Relaxed structures: PdSe2

Biaxial strain was applied to PdSe2 in the (001) plane. Positive strain is tensile. The atoms and the rest of the lattice relaxed, so that the only stress is the imposed one.

PdSe2 (started in Pa-3), relaxed in optB86b-vdW (VASP) (doubtful: the k-mesh, or the interpolation on it, may be too coarse):
{"group": "Pbca", "cell": {"a": 6.222, "b": 6.223, "c": 6.226}, "sites": [["Pd", "4a", 0, 0, 0], ["Se", "8c", 0.1141, 0.614, 0.114]]}

PdSe2 (started in Pa-3), relaxed in OFR2 (VASP) (doubtful: the k-mesh, or the interpolation on it, may be too coarse):
{"group": "Pbca", "cell": {"a": 6.184, "b": 6.184, "c": 6.185}, "sites": [["Pd", "4a", 0, 0, 0], ["Se", "8c", 0.1131, 0.1131, 0.3869]]}

PdSe2 (Pa-3), +0.75% biaxial strain in the (001) plane, relaxed in PBEsol (our DFT code) (doubtful: the k-mesh, or the interpolation on it, may be too coarse):
{"group": "Pbca", "cell": {"a": 6.091, "b": 6.188, "c": 6.198}, "sites": [["Pd", "4a", 0, 0, 0], ["Se", "8c", 0.1146, 0.1149, 0.6147]]}

PdSe2 (Pa-3), +0.75% biaxial strain in the (001) plane, relaxed in optB86b-vdW (VASP) (doubtful: the k-mesh, or the interpolation on it, may be too coarse):
{"group": "Pbca", "cell": {"a": 6.162, "b": 6.27, "c": 6.271}, "sites": [["Pd", "4a", 0, 0, 0], ["Se", "8c", 0.1138, 0.1143, 0.614]]}

PdSe2 (Pa-3), +0.75% biaxial strain in the (001) plane, relaxed in r2SCAN (VASP) (doubtful: the k-mesh, or the interpolation on it, may be too coarse):
{"group": "Pbca", "cell": {"a": 6.179, "b": 6.283, "c": 6.283}, "sites": [["Pd", "4a", 0, 0, 0], ["Se", "8c", 0.1107, 0.1106, 0.6103]]}

PdSe2 (Pa-3), +0.75% biaxial strain in the (001) plane, relaxed in OFR2 (VASP) (doubtful: the k-mesh, or the interpolation on it, may be too coarse):
{"group": "Pbca", "cell": {"a": 6.125, "b": 6.226, "c": 6.23}, "sites": [["Pd", "4a", 0, 0, 0], ["Se", "8c", 0.113, 0.1133, 0.6129]]}

PdSe2 (Pa-3), +1.5% biaxial strain in the (001) plane, relaxed in PBEsol (our DFT code) (doubtful: the k-mesh, or the interpolation on it, may be too coarse):
{"group": "Pbca", "cell": {"a": 6.043, "b": 6.234, "c": 6.244}, "sites": [["Pd", "4a", 0, 0, 0], ["Se", "8c", 0.1141, 0.115, 0.6146]]}

PdSe2 (Pa-3), +1.5% biaxial strain in the (001) plane, relaxed in optB86b-vdW (VASP) (doubtful: the k-mesh, or the interpolation on it, may be too coarse):
{"group": "Pbca", "cell": {"a": 6.111, "b": 6.317, "c": 6.318}, "sites": [["Pd", "4a", 0, 0, 0], ["Se", "8c", 0.1133, 0.1143, 0.6138]]}

PdSe2 (Pa-3), +1.5% biaxial strain in the (001) plane, relaxed in r2SCAN (VASP) (doubtful: the k-mesh, or the interpolation on it, may be too coarse):
{"group": "Pbca", "cell": {"a": 6.112, "b": 6.33, "c": 6.33}, "sites": [["Pd", "4a", 0, 0, 0], ["Se", "8c", 0.1106, 0.1103, 0.6094]]}

PdSe2 (Pa-3), +1.5% biaxial strain in the (001) plane, relaxed in OFR2 (VASP) (doubtful: the k-mesh, or the interpolation on it, may be too coarse):
{"group": "Pbca", "cell": {"a": 6.072, "b": 6.273, "c": 6.277}, "sites": [["Pd", "4a", 0, 0, 0], ["Se", "8c", 0.1127, 0.1133, 0.6127]]}

PdSe2 (Pa-3), +2.25% biaxial strain in the (001) plane, relaxed in PBEsol (our DFT code) (doubtful: the k-mesh, or the interpolation on it, may be too coarse):
{"group": "Pbca", "cell": {"a": 6.001, "b": 6.28, "c": 6.29}, "sites": [["Pd", "4a", 0, 0, 0], ["Se", "8c", 0.1134, 0.1148, 0.6142]]}

PdSe2 (Pa-3), +2.25% biaxial strain in the (001) plane, relaxed in optB86b-vdW (VASP) (doubtful: the k-mesh, or the interpolation on it, may be too coarse):
{"group": "Pbca", "cell": {"a": 6.062, "b": 6.364, "c": 6.365}, "sites": [["Pd", "4a", 0, 0, 0], ["Se", "8c", 0.1126, 0.1141, 0.6135]]}

PdSe2 (Pa-3), +2.25% biaxial strain in the (001) plane, relaxed in r2SCAN (VASP) (doubtful: the k-mesh, or the interpolation on it, may be too coarse):
{"group": "Pbca", "cell": {"a": 6.064, "b": 6.376, "c": 6.376}, "sites": [["Pd", "4a", 0, 0, 0], ["Se", "8c", 0.1105, 0.1103, 0.6089]]}

PdSe2 (Pa-3), +2.25% biaxial strain in the (001) plane, relaxed in OFR2 (VASP) (doubtful: the k-mesh, or the interpolation on it, may be too coarse):
{"group": "Pbca", "cell": {"a": 6.019, "b": 6.319, "c": 6.323}, "sites": [["Pd", "4a", 0, 0, 0], ["Se", "8c", 0.1119, 0.1129, 0.6123]]}

PdSe2 (Pa-3), +2.25% biaxial strain in the (001) plane, other dimensions held, relaxed in PBEsol (our DFT code) (doubtful: the k-mesh, or the interpolation on it, may be too coarse):
{"group": "Pbca", "cell": {"a": 6.163, "b": 6.28, "c": 6.29}, "sites": [["Pd", "4a", 0, 0, 0], ["Se", "8c", 0.1133, 0.1133, 0.6127]]}

PdSe2 (Pa-3), +2.25% biaxial strain in the (001) plane, other dimensions held, relaxed in optB86b-vdW (VASP) (doubtful: the k-mesh, or the interpolation on it, may be too coarse):
{"group": "Pbca", "cell": {"a": 6.224, "b": 6.364, "c": 6.365}, "sites": [["Pd", "4a", 0, 0, 0], ["Se", "8c", 0.1129, 0.1129, 0.6124]]}

PdSe2 (Pa-3), +2.25% biaxial strain in the (001) plane, other dimensions held, relaxed in r2SCAN (VASP) (doubtful: the k-mesh, or the interpolation on it, may be too coarse):
{"group": "Pbca", "cell": {"a": 6.239, "b": 6.376, "c": 6.376}, "sites": [["Pd", "4a", 0, 0, 0], ["Se", "8c", 0.1101, 0.1091, 0.6085]]}

PdSe2 (Pa-3), +2.25% biaxial strain in the (001) plane, other dimensions held, relaxed in OFR2 (VASP) (doubtful: the k-mesh, or the interpolation on it, may be too coarse):
{"group": "Pbca", "cell": {"a": 6.189, "b": 6.319, "c": 6.323}, "sites": [["Pd", "4a", 0, 0, 0], ["Se", "8c", 0.112, 0.1118, 0.6113]]}
